Sr2CaCl6 (Immm)

This crystal was modelled from Sr2CaI6 (C2/m) by replacing I by Cl.

The geometry is from HSE06+D3 (VASP, 450 eV cutoff) under symmetry constraints. Single-point runs followed with TASK (GPAW) and the hybrid r2SCAN0 (VASP). Values from r2SCAN+D3(BJ) (VASP) follow a separate relaxation.

Computing times, on virtual CPUs of a shared Intel Xeon server
Method | k-points | One run
HSE06+D3 (VASP) | 5×3×5 | not given
r2SCAN+D3(BJ) (VASP) | 6×3×6 | not given
TASK (GPAW) | 6×3×6 | 9.9 min on 2 CPUs
r2SCAN0 (VASP) | 4×2×4 | not given
One run is the wall time to compute the 9-atom cell from scratch, at fixed geometry with those k-points, plus any analysis of its bands, orbitals and charges, which differs between methods. Semilocal runs correct the energies, forces and stresses of HSE06+D3 (VASP) for a coarse k-mesh, and a single run's time leaves them out.

The cell's proportions changed by 85% as it relaxed. HSE06+D3 (VASP): In tests on layered crystals, this functional mostly had a layer's own lattice within 1%, but put the layers 2 to 3% too far apart. TASK is a meta-GGA for band gaps, whose exchange depends strongly on the kinetic energy density, with LDA correlation. r2SCAN0 is a global hybrid on r2SCAN. r2SCAN0 typically makes a semiconductor's gap 0.7 eV too wide. The HSE06+D3 k-mesh is coarse, which can put its gap about 0.05 eV off.

Property | HSE06+D3 | r2SCAN+D3(BJ) | TASK | r2SCAN0
Band gap (eV) | 6.60 | 5.75 | 7.19 | 7.63
Formation energy (eV/atom) | n/a | −2.852 | n/a | n/a
Volume per atom (Å³) | 27.10 | 26.90 | n/a | n/a

Orthorhombic, Immm (No. 71), with a = 4.875 Å, b = 6.883 Å, c = 14.538 Å
Ca 2a (0, 0, 0)
Sr 4i (0, 0, 0.3346)
Cl 8l (0, 0.246, 0.1629), 4h (1/2, 0.241, 0)

Sr has 8 Cl at 3.00 to 3.01 Å; Ca has 8 Cl at 2.91 to 2.95 Å.